Orthorhombic ZnFeGaO4 from first principles

The starting structure is Materials Project mp-1215743.

VASP relaxed the atoms and the lattice in PBE+U, with PBE PAW potentials (O, Fe_pv, Zn, Ga_d), a 520 eV cutoff, Gaussian smearing of 0.05 eV, U = 5.3 eV on Fe d and 5×5×5 k-points along the computed cell's own vectors. r2SCAN was run once at that geometry, with no U, from the same starting spins. The spins are collinear and spin–orbit coupling is left out, so no moment has an orbital part. An atom's moment is the part within a sphere round it, so the atoms' moments needn't add up to the cell's. In a test, such moments on V to Ni lay typically 0.2 to 0.4 μB from measured ordered moments. In a test, a search of spin orders like the one below ended with antiparallel spins for three in four known antiferromagnets, and with parallel ones for seven in eight ferromagnets.

Computing times, on virtual CPUs of a shared server
Method | k-points | Work | Runs | Total CPU time
PBE+U (VASP) | 5×5×5 | 1 cell of 28 atoms, relaxed | 6 | 5.5 h
r2SCAN (VASP) | 5×5×5 | 1 cell of 28 atoms, fixed geometry | 1 | 3.3 h
A total includes any relaxation, mostly from another method's geometry, and further runs for band edges, spin states, other properties or references, whose cells and meshes can differ.

The PBE+U formation energy is against the pure elements, each relaxed by the same method but with no U on Fe. It includes the fitted corrections of Wang et al. (2021) that the Materials Project uses: −0.687 eV for each O and −2.256 eV for each Fe. In a test on known compounds, such values lay typically 0.05 eV per atom from measured enthalpies, and over 0.18 in one case of ten. It doesn't show whether the crystal is stable against other compounds.

The crystal is orthorhombic (Imma). Its 28-atom cell in POSCAR format:
ZnFeGaO4
1.0
0 -6.0095 0
-3.0036 -3.0047 4.2601
-9.0107 3.0047 -4.2601
O Fe Zn Ga
16 4 4 4
Direct
0.2374 0.6541 0.6289
0.2374 0.8837 0.8585
0.7626 0.8459 0.8711
0.7626 0.6163 0.6415
0.2358 0.1104 0.6299
0.7837 0.1104 0.6299
0.7642 0.3896 0.8701
0.2163 0.3896 0.8701
0.2374 0.1541 0.1289
0.2374 0.3837 0.3585
0.7626 0.3459 0.3711
0.7626 0.1163 0.1415
0.2358 0.6104 0.1299
0.7837 0.6104 0.1299
0.7642 0.8896 0.3701
0.2163 0.8896 0.3701
0 0.75 0.75
0.5 0.75 0.75
0 0.25 0.25
0.5 0.25 0.25
0.374 0.314 0.562
0.626 0.186 0.938
0.374 0.814 0.062
0.626 0.686 0.438
0 0.25 0.75
0 0.5 0
0 0.75 0.25
0 0 0.5

Spin moments in μB, in the same order of atoms:
PBE+U: 0.16 0.16 0.16 0.16 0.08 0.08 0.08 0.08 −0.16 −0.16 −0.16 −0.16 −0.08 −0.08 −0.08 −0.08 4.30 4.30 −4.30 −4.30 0.01 0.01 −0.01 −0.01 0.01 0.00 −0.01 0.00
r2SCAN: 0.20 0.20 0.20 0.20 0.10 0.10 0.10 0.10 −0.20 −0.20 −0.20 −0.20 −0.10 −0.10 −0.10 −0.10 4.15 4.15 −4.15 −4.15 0.01 0.01 −0.01 −0.01 0.01 0.00 −0.01 0.00

Property | Method and value
Net spin moment of the 28-atom cell | PBE+U gives 0.00 μB, r2SCAN gives 0.00 μB
Formation energy | PBE+U gives −1.952 eV/atom
Volume | PBE+U gives 10.98 Å³ per atom

In PBE+U the state given has antiparallel spins that cancel, and a gap at the computed k-points. Its spins started with sizes of 5 μB on Fe. The cell was doubled to hold this order. The crystal was first relaxed from a start with parallel spins, and two other patterns of signs were then tried at that geometry. The lower lay 9 meV per atom of Fe below the first state, so it was relaxed in its turn and is the one given. The first had parallel spins, with a net moment of 20.00 μB for this cell. So small a difference leaves the true order open. The relaxation kept the symmetry of the atoms and their starting spins. Any distortions of under 0.02 Å were then averaged out.